Relaxed structures: Ba2Nb5O9

In Ba2Nb5O9, one O atom in 18 (site 1 of 4) was replaced by C, Cl or Se. All runs used one cell of 32 atoms, in which the atoms and the lattice relaxed.

C substituting for O (site 1 of 4) in Ba2Nb5O9 (P4/mmm), 1 in 18, relaxed in r2SCAN:
{"group": "I4/mmm", "cell": {"a": 5.926, "c": 24.492}, "sites": [["Ba", "4e", 0, 0, 0.1646], ["Ba", "4e", 0, 0, 0.3348], ["C", "2a", 0, 0, 0], ["Nb", "4d", 0, 0.5, 0.25], ["Nb", "8g", 0, 0.5, 0.0818], ["Nb", "8h", 0.247, 0.247, 0], ["O", "2b", 0, 0, 0.5], ["O", "8f", 0.25, 0.25, 0.25], ["O", "8g", 0, 0.5, 0.17], ["O", "16m", 0.246, 0.246, 0.4124]]}

C substituting for O (site 1 of 4) in Ba2Nb5O9 (P4/mmm), 1 in 18, relaxed in PBEsol:
{"group": "I4/mmm", "cell": {"a": 5.888, "c": 24.32}, "sites": [["Ba", "4e", 0, 0, 0.1647], ["Ba", "4e", 0, 0, 0.3345], ["C", "2a", 0, 0, 0], ["Nb", "4d", 0, 0.5, 0.25], ["Nb", "8g", 0, 0.5, 0.0826], ["Nb", "8h", 0.2473, 0.2473, 0], ["O", "2b", 0, 0, 0.5], ["O", "8f", 0.25, 0.25, 0.25], ["O", "8g", 0, 0.5, 0.1693], ["O", "16m", 0.2462, 0.2462, 0.4124]]}

C substituting for O (site 1 of 4) in Ba2Nb5O9 (P4/mmm), 1 in 18, relaxed in HSE06:
{"group": "I4/mmm", "cell": {"a": 5.899, "c": 24.405}, "sites": [["Ba", "4e", 0, 0, 0.1641], ["Ba", "4e", 0, 0, 0.3353], ["C", "2a", 0, 0, 0], ["Nb", "4d", 0, 0.5, 0.25], ["Nb", "8g", 0, 0.5, 0.0813], ["Nb", "8h", 0.247, 0.247, 0], ["O", "2b", 0, 0, 0.5], ["O", "8f", 0.25, 0.25, 0.25], ["O", "8g", 0, 0.5, 0.1705], ["O", "16m", 0.2457, 0.2457, 0.4126]]}

Cl substituting for O (site 1 of 4) in Ba2Nb5O9 (P4/mmm), 1 in 18, relaxed in r2SCAN:
{"group": "I4mm", "cell": {"a": 6.041, "c": 24.21}, "sites": [["Ba", "2a", 0, 0, 0.0859], ["Ba", "2a", 0, 0, 0.4198], ["Ba", "2a", 0, 0, 0.587], ["Ba", "2a", 0, 0, 0.92], ["Cl", "2a", 0, 0, 0.2344], ["Nb", "4b", 0, 0.5, 0.003], ["Nb", "4b", 0, 0.5, 0.171], ["Nb", "4b", 0, 0.5, 0.3343], ["Nb", "8c", 0.2347, 0.2347, 0.7545], ["O", "2a", 0, 0, 0.7505], ["O", "4b", 0, 0.5, 0.0836], ["O", "4b", 0, 0.5, 0.4225], ["O", "8c", 0.2466, 0.2466, 0.6659], ["O", "8c", 0.2481, 0.2481, 0.3407], ["O", "8c", 0.2496, 0.2496, 0.003]]}

Cl substituting for O (site 1 of 4) in Ba2Nb5O9 (P4/mmm), 1 in 18, relaxed in PBEsol:
{"group": "I4mm", "cell": {"a": 5.987, "c": 24.111}, "sites": [["Ba", "2a", 0, 0, 0.0856], ["Ba", "2a", 0, 0, 0.42], ["Ba", "2a", 0, 0, 0.587], ["Ba", "2a", 0, 0, 0.9201], ["Cl", "2a", 0, 0, 0.2319], ["Nb", "4b", 0, 0.5, 0.0031], ["Nb", "4b", 0, 0.5, 0.1704], ["Nb", "4b", 0, 0.5, 0.335], ["Nb", "8c", 0.2358, 0.2358, 0.7546], ["O", "2a", 0, 0, 0.7506], ["O", "4b", 0, 0.5, 0.084], ["O", "4b", 0, 0.5, 0.4221], ["O", "8c", 0.2459, 0.2459, 0.6658], ["O", "8c", 0.2485, 0.2485, 0.341], ["O", "8c", 0.2496, 0.2496, 0.0031]]}

Cl substituting for O (site 1 of 4) in Ba2Nb5O9 (P4/mmm), 1 in 18, relaxed in HSE06:
{"group": "I4mm", "cell": {"a": 6.016, "c": 24.114}, "sites": [["Ba", "2a", 0, 0, 0.0854], ["Ba", "2a", 0, 0, 0.4201], ["Ba", "2a", 0, 0, 0.5869], ["Ba", "2a", 0, 0, 0.9203], ["Cl", "2a", 0, 0, 0.2345], ["Nb", "4b", 0, 0.5, 0.003], ["Nb", "4b", 0, 0.5, 0.1714], ["Nb", "4b", 0, 0.5, 0.334], ["Nb", "8c", 0.2344, 0.2344, 0.7544], ["O", "2a", 0, 0, 0.7507], ["O", "4b", 0, 0.5, 0.0832], ["O", "4b", 0, 0.5, 0.4228], ["O", "8c", 0.2469, 0.2469, 0.6662], ["O", "8c", 0.2479, 0.2479, 0.3403], ["O", "8c", 0.2496, 0.2496, 0.003]]}

Se substituting for O (site 1 of 4) in Ba2Nb5O9 (P4/mmm), 1 in 18, relaxed in r2SCAN:
{"group": "I4mm", "cell": {"a": 6.06, "c": 24.274}, "sites": [["Ba", "2a", 0, 0, 0.0831], ["Ba", "2a", 0, 0, 0.4168], ["Ba", "2a", 0, 0, 0.5825], ["Ba", "2a", 0, 0, 0.9153], ["Nb", "4b", 0, 0.5, 0.1679], ["Nb", "4b", 0, 0.5, 0.3327], ["Nb", "4b", 0, 0.5, 0.4998], ["Nb", "8c", 0.2349, 0.2349, 0.7471], ["O", "2a", 0, 0, 0.752], ["O", "4b", 0, 0.5, 0.08], ["O", "4b", 0, 0.5, 0.4196], ["O", "8c", 0.2388, 0.2388, 0.8383], ["O", "8c", 0.2493, 0.2493, 0.4999], ["O", "8c", 0.2495, 0.2495, 0.6613], ["Se", "2a", 0, 0, 0.2757]]}

Se substituting for O (site 1 of 4) in Ba2Nb5O9 (P4/mmm), 1 in 18, relaxed in PBEsol:
{"group": "I4mm", "cell": {"a": 6.002, "c": 24.19}, "sites": [["Ba", "2a", 0, 0, 0.0819], ["Ba", "2a", 0, 0, 0.4166], ["Ba", "2a", 0, 0, 0.5814], ["Ba", "2a", 0, 0, 0.9143], ["Nb", "4b", 0, 0.5, 0.1663], ["Nb", "4b", 0, 0.5, 0.3326], ["Nb", "4b", 0, 0.5, 0.4988], ["Nb", "8c", 0.2358, 0.2358, 0.7456], ["O", "2a", 0, 0, 0.7518], ["O", "4b", 0, 0.5, 0.0794], ["O", "4b", 0, 0.5, 0.4181], ["O", "8c", 0.2377, 0.2377, 0.8374], ["O", "8c", 0.2492, 0.2492, 0.4989], ["O", "8c", 0.2496, 0.2496, 0.6599], ["Se", "2a", 0, 0, 0.2788]]}

Se substituting for O (site 1 of 4) in Ba2Nb5O9 (P4/mmm), 1 in 18, relaxed in HSE06:
{"group": "I4mm", "cell": {"a": 6.036, "c": 24.171}, "sites": [["Ba", "2a", 0, 0, 0.083], ["Ba", "2a", 0, 0, 0.417], ["Ba", "2a", 0, 0, 0.5824], ["Ba", "2a", 0, 0, 0.9151], ["Nb", "4b", 0, 0.5, 0.1682], ["Nb", "4b", 0, 0.5, 0.3321], ["Nb", "4b", 0, 0.5, 0.4998], ["Nb", "8c", 0.2349, 0.2349, 0.7473], ["O", "2a", 0, 0, 0.7512], ["O", "4b", 0, 0.5, 0.0796], ["O", "4b", 0, 0.5, 0.42], ["O", "8c", 0.2387, 0.2387, 0.838], ["O", "8c", 0.2493, 0.2493, 0.4999], ["O", "8c", 0.2494, 0.2494, 0.6617], ["Se", "2a", 0, 0, 0.2756]]}
